Monoclinic Sn4PbGeS2Te4 from first principles

This crystal was derived from Sn2GeSTe2 (P3m1; itself made from Sn2GeTe3 by substitution) by replacing 50% of the Ge by Pb in an ordered pattern.

How was it computed?
PBEsol: plane-wave DFT (our DFT code), gave the structure
HSE06: hybrid DFT (VASP), at the PBEsol geometry
PET-OMat-S: machine-learned potential, relaxed for itself

Computing times, on virtual CPUs of a shared AMD EPYC server
Method | k-points | One run
PBEsol (our DFT code) | 6×6×6 | 4.1 min on 1 CPU
r2SCAN (our DFT code) | 6×6×6 | 2.7 min on 2 CPUs
HSE06 (VASP) | 3×3×3 | not given
PET-OMat-S | n/a | under 1 s on 1 CPU
One run is the wall time to compute the 12-atom cell from scratch, at fixed geometry with those k-points, plus any analysis of its bands, orbitals and charges, which differs between methods.

Spin-orbit coupling is left out of the properties listed below, though the crystal holds Pb and Te. The formation energy's elemental references include the S8 molecule.

Where are the atoms?
The crystal is monoclinic (Cm). Its primitive cell in POSCAR format:
Sn4PbGeS2Te4
1.0
-4.2916 0 0
0 7.636 0.0223
2.1458 -3.8505 -10.3619
S Pb Ge Sn Te
2 1 1 4 4
Direct
0.1702 0.8922 0.3404
0.6653 0.3165 0.3307
0.7369 0.7244 0.4738
0.2398 0.2229 0.4796
0.5969 0.9321 0.1938
0.0988 0.4 0.1977
0.4139 0.079 0.8278
0.9194 0.5704 0.8389
0.8206 0.1722 0.6411
0.3281 0.6673 0.6562
0.0024 0.0139 0.0048
0.5076 0.5091 0.0151

Ge has 3 S at 2.45 to 2.94 and 3 Te at 2.90 to 3.27 Å.

What does the calculation predict?
Property | PBEsol | HSE06 | PET-OMat-S
Band gap (eV) | 0.19 | 0.35 | n/a
Formation energy (eV/atom) | −0.312 | n/a | −0.307
Volume per atom (Å³) | 28.27 | n/a | 30.46
Bulk modulus (GPa) | 38 | n/a | 27
Shear modulus (GPa) | 20 | n/a | 15

What is known of its stability?
The polar vibrations of monochalcogenides of Ge, Sn or Pb are sensitive to the pseudopotential, the basis and, with a narrow gap or none, the k-mesh. Under one functional, two programs can differ on them by tens of cm⁻¹, and even on whether the cell is stable, so a difference between methods needn't come from the functional. At 0 K, PBEsol finds no imaginary vibration at the zone centre.